Relaxed structures: VIr5

Films of VIr5 with (100) faces were cut to different thicknesses. Each has the bulk's composition, and bare surfaces. The in-plane lattice was held at the bulk's, and all atoms relaxed.

VIr5 (Cmmm), relaxed in r2SCAN:
{"group": "Cmmm", "cell": {"a": 3.821, "b": 11.431, "c": 3.833}, "sites": [["Ir", "2c", 0, 0.5, 0.5], ["Ir", "4i", 0, 0.339, 0], ["Ir", "4j", 0, 0.1647, 0.5], ["V", "2a", 0, 0, 0]]}

The (100) surface of VIr5 (Cmmm), 3.8 Å film, relaxed in r2SCAN:
12
Lattice="3.8334 0 0 0 11.4317 0 0 0 14.9033" pbc="T T F"
Ir 1.917 3.775 6.53
Ir 1.917 7.657 6.53
V 0 5.716 6.634
Ir 1.917 0 6.678
Ir 0 1.843 6.661
Ir 0 9.589 6.661
Ir 0 3.873 8.242
Ir 1.917 5.716 8.225
Ir 0 7.559 8.242
V 0 0 8.269
Ir 1.917 1.941 8.374
Ir 1.917 9.491 8.374

The (100) surface of VIr5 (Cmmm), 3.8 Å film, relaxed in PBEsol:
12
Lattice="3.8153 0 0 0 11.3934 0 0 0 14.9033" pbc="T T F"
Ir 1.908 3.761 6.531
Ir 1.908 7.633 6.531
V 0 5.697 6.62
Ir 1.908 0 6.689
Ir 0 1.836 6.658
Ir 0 9.558 6.658
Ir 0 3.861 8.245
Ir 1.908 5.697 8.214
Ir 0 7.532 8.245
V 0 0 8.284
Ir 1.908 1.936 8.372
Ir 1.908 9.457 8.372

The (100) surface of VIr5 (Cmmm), 5.7 Å film, relaxed in r2SCAN:
18
Lattice="3.8334 0 0 0 11.4317 0 0 0 16.8066" pbc="T T F"
Ir 1.917 0 6.619
Ir 0 1.872 6.58
Ir 1.917 3.82 6.573
V 0 5.716 6.594
Ir 1.917 7.611 6.573
Ir 0 9.559 6.58
V 0 0 8.403
Ir 1.917 1.886 8.403
Ir 0 3.93 8.403
Ir 1.917 5.716 8.403
Ir 0 7.502 8.403
Ir 1.917 9.546 8.403
Ir 1.917 0 10.188
Ir 0 1.872 10.226
Ir 1.917 3.82 10.234
V 0 5.716 10.213
Ir 1.917 7.611 10.234
Ir 0 9.559 10.226

The (100) surface of VIr5 (Cmmm), 5.7 Å film, relaxed in PBEsol:
18
Lattice="3.8153 0 0 0 11.3934 0 0 0 16.8066" pbc="T T F"
Ir 1.908 0 6.621
Ir 0 1.867 6.583
Ir 1.908 3.804 6.58
V 0 5.697 6.593
Ir 1.908 7.589 6.58
Ir 0 9.527 6.583
V 0 0 8.403
Ir 1.908 1.878 8.403
Ir 0 3.911 8.403
Ir 1.908 5.697 8.403
Ir 0 7.482 8.403
Ir 1.908 9.515 8.403
Ir 1.908 0 10.186
Ir 0 1.867 10.224
Ir 1.908 3.804 10.227
V 0 5.697 10.213
Ir 1.908 7.589 10.227
Ir 0 9.527 10.224

The (100) surface of VIr5 (Cmmm), 7.6 Å film, relaxed in r2SCAN:
24
Lattice="3.8334 0 0 0 11.4317 0 0 0 18.7099" pbc="T T F"
Ir 1.917 0 6.6
Ir 0 1.899 6.571
Ir 1.917 3.832 6.563
V 0 5.716 6.642
Ir 1.917 7.6 6.563
Ir 0 9.533 6.571
V 0 0 8.267
Ir 1.917 1.881 8.384
Ir 0 3.891 8.373
Ir 1.917 5.716 8.382
Ir 0 7.541 8.373
Ir 1.917 9.551 8.384
Ir 1.917 0 10.328
Ir 0 1.825 10.337
Ir 1.917 3.835 10.326
Ir 1.917 7.597 10.326
Ir 0 9.607 10.337
V 0 5.716 10.443
V 0 0 12.068
Ir 1.917 1.884 12.147
Ir 0 3.817 12.139
Ir 1.917 5.716 12.11
Ir 0 7.615 12.139
Ir 1.917 9.548 12.147

The (100) surface of VIr5 (Cmmm), 7.6 Å film, relaxed in PBEsol:
24
Lattice="3.8153 0 0 0 11.3934 0 0 0 18.7099" pbc="T T F"
Ir 1.908 0 6.615
Ir 0 1.89 6.581
Ir 1.908 3.815 6.571
V 0 5.697 6.64
Ir 1.908 7.579 6.571
Ir 0 9.503 6.581
V 0 0 8.286
Ir 1.908 1.874 8.392
Ir 0 3.871 8.374
Ir 1.908 5.697 8.379
Ir 0 7.522 8.374
Ir 1.908 9.519 8.392
Ir 1.908 0 10.33
Ir 0 1.826 10.336
Ir 1.908 3.823 10.318
Ir 1.908 7.571 10.318
Ir 0 9.568 10.336
V 0 5.697 10.424
V 0 0 12.07
Ir 1.908 1.882 12.139
Ir 0 3.807 12.128
Ir 1.908 5.697 12.095
Ir 0 7.587 12.128
Ir 1.908 9.511 12.139
